Computed properties of Tl2NiBr5 (I4mm)

This crystal was built from Cs2NiBr5 (I4mm) by replacing Cs by Tl.

Method
The geometry is from PBEsol (our DFT code, 420 eV cutoff) under symmetry constraints. Values from the hybrid HSE06 (our DFT code) and the machine-learned potential SevenNet-l3i5 follow a separate relaxation.

Computing times, on virtual CPUs of a shared AMD EPYC server
Method | k-points | One run
PBEsol (our DFT code) | 5×5×5 | 66 s on 1 CPU
r2SCAN (our DFT code) | 5×5×5 | 61 s on 1 CPU
MS1 (VASP) | 5×5×5 | not given
PBE0 (VASP) | 3×3×3 | not given
HSE06 (our DFT code) | 3×3×3 | 95 s on 2 CPUs
HSE06 (VASP) | 3×3×3 | not given
SevenNet-l3i5 | n/a | under 1 s on 1 CPU
PBEsol+DMFT (w2dynamics) | 6×6×6 | not given
One run is the wall time to compute the 8-atom cell from scratch, at fixed geometry with those k-points, plus any analysis of its bands, orbitals and charges, which differs between methods. Semilocal runs correct the energies, forces and stresses of HSE06 (our DFT code) and HSE06 (VASP) for a coarse k-mesh, and a single run's time leaves them out. DMFT's k-points and times are for primitive cells, which can have fewer atoms, and one run covers its bands and all the iterations of its loop.

Spin-orbit coupling is left out of the properties listed below, though the crystal holds Tl. The formation energy's elemental references include the Br2 molecule. The HSE06 k-mesh is coarse, which can put its gap about 0.05 eV off. Bulk Tl2NiBr5 was computed with parallel spins. At its relaxed geometry under PBEsol, the lower of two antiparallel starts ends within 15 meV per magnetic atom, so the true order is left open. A review of the runs doubts the band gap from PBE0 (VASP), as the step to a band edge, which was taken from another method's bands, may not hold here.

Structure
The crystal is tetragonal (I4mm). Its primitive cell in extended XYZ format, in Å:
8
Lattice="-3.6981 3.6981 4.3884 3.6981 -3.6981 4.3884 3.6981 3.6981 -4.3884" pbc="T T T"
Ni 0 0 6.817
Br 0 0 0.429
Br -1.643 1.643 6.502
Br 1.643 1.643 6.502
Br 1.643 -1.643 6.502
Br 2.055 2.055 2.114
Tl 3.698 0 4.38
Tl 0 3.698 4.38

Properties
Band gap (eV): PBEsol gives 0.24, HSE06 gives 0.98
Formation energy (eV/atom): PBEsol gives −0.667, HSE06 gives −0.781, SevenNet-l3i5 gives −0.632
Spin moment per atom (μB): PBEsol gives 0.12, HSE06 gives 0.12
Volume per atom (Å³): PBEsol gives 30.01, HSE06 gives 33.95, SevenNet-l3i5 gives 33.68

The PBEsol gap is so narrow that the bands may be crossed or inverted. PBE0 typically makes a semiconductor's gap 0.5 eV too wide. The hybrid PBE0 in the program VASP disagrees on the band gap, giving 1.47 eV. Dynamical mean-field theory (PBEsol+DMFT in w2dynamics; U = 8.9 eV and J = 0.93 eV on Ni d; a static U of 3 eV on Br p) describes the paramagnet at 600 K. Such results depend on U and J, and a gap is typically 0.6 eV off. The paramagnet is an insulator, whose states are 35% Ni d just below the gap and 28% just above. It has a gap of about 0.3 eV and unscreened d moments of up to 1.0 μB.

Stability
At 0 K, PBEsol finds a vibration that is very soft or unstable, though PBEsol in the program VASP finds no imaginary vibration at the zone centre.